Monoclinic Cs2ScGaTe4 from first principles

Cs2ScGaTe4 was modelled from CsAlTe2 (C2/c) by replacing 50% of the Al by Sc in an ordered pattern, then replacing Al by Ga.

Structure relaxed by r2SCAN in our DFT code. Also run on that structure: the hybrid HSE06 (our DFT code) and the hybrid DD-RSH-CAM (VASP). Relaxed separately: PBEsol (our DFT code).

Computing times, on virtual CPUs of a shared AMD EPYC server
Method | k-points | One run
r2SCAN (our DFT code) | 4×4×4 | 1.9 min on 1 CPU
PBEsol (our DFT code) | 4×4×4 | 79 s on 1 CPU
DD-RSH-CAM (VASP) | 2×2×3 | not given
HSE06 (our DFT code) | 2×2×3 | 82 s on 1 CPU
One run is the wall time to compute the 8-atom cell from scratch, at fixed geometry with those k-points, plus any analysis of its bands, orbitals and charges, which differs between methods. One run of DD-RSH-CAM (VASP) leaves out the run for its permittivity.

Spin-orbit coupling is left out of the properties listed below, though the crystal holds Te. DD-RSH-CAM is a range-separated dielectric-dependent hybrid on PBE, with full exact exchange at short range and a share 1/ε∞ at long range. Its range is here the published mean, and isn't fitted. By the cell's electronic permittivity in r2SCAN, 1/ε∞ is 21.9%.

Property | Method and value
Band gap (eV) | r2SCAN gives 2.18, HSE06 gives 2.65, PBEsol gives 1.79, DD-RSH-CAM gives 3.37
Formation energy (eV/atom) | r2SCAN gives −1.168, PBEsol gives −0.939
Volume per atom (Å³) | r2SCAN gives 43.58, PBEsol gives 40.57
Mean static permittivity | PBEsol gives 9.0
Bulk modulus (GPa) | PBEsol gives 12
Harmonic-mean electron mass (m_e) | r2SCAN gives 0.779, PBEsol gives 0.570
Harmonic-mean hole mass (m_e) | r2SCAN gives 1.06, PBEsol gives 0.88
Long-wavelength refractive index | r2SCAN gives 2.14, PBEsol gives 2.33

In r2SCAN the gap is nearly direct; the valence edge is mainly Te p.

At 0 K, r2SCAN finds a vibration that is very soft or unstable, though PBEsol finds no imaginary vibration at the zone centre.

data_Cs2ScGaTe4
_symmetry_space_group_name_H-M 'C2'
_symmetry_Int_Tables_number 5
_cell_length_a 8.477
_cell_length_b 13.583
_cell_length_c 6.576
_cell_angle_alpha 90
_cell_angle_beta 112.94
_cell_angle_gamma 90
loop_
_atom_site_label
_atom_site_fract_x
_atom_site_fract_y
_atom_site_fract_z
Sc1 0 0.5031 0.5
Ga1 0 0.4966 0
Te1 0.1966 0.3885 0.3389
Te2 0.3045 0.1112 0.1301
Cs1 0 0.1385 0.5
Cs2 0 0.8626 0

Cs has 8 Te at 3.95 to 4.20 Å.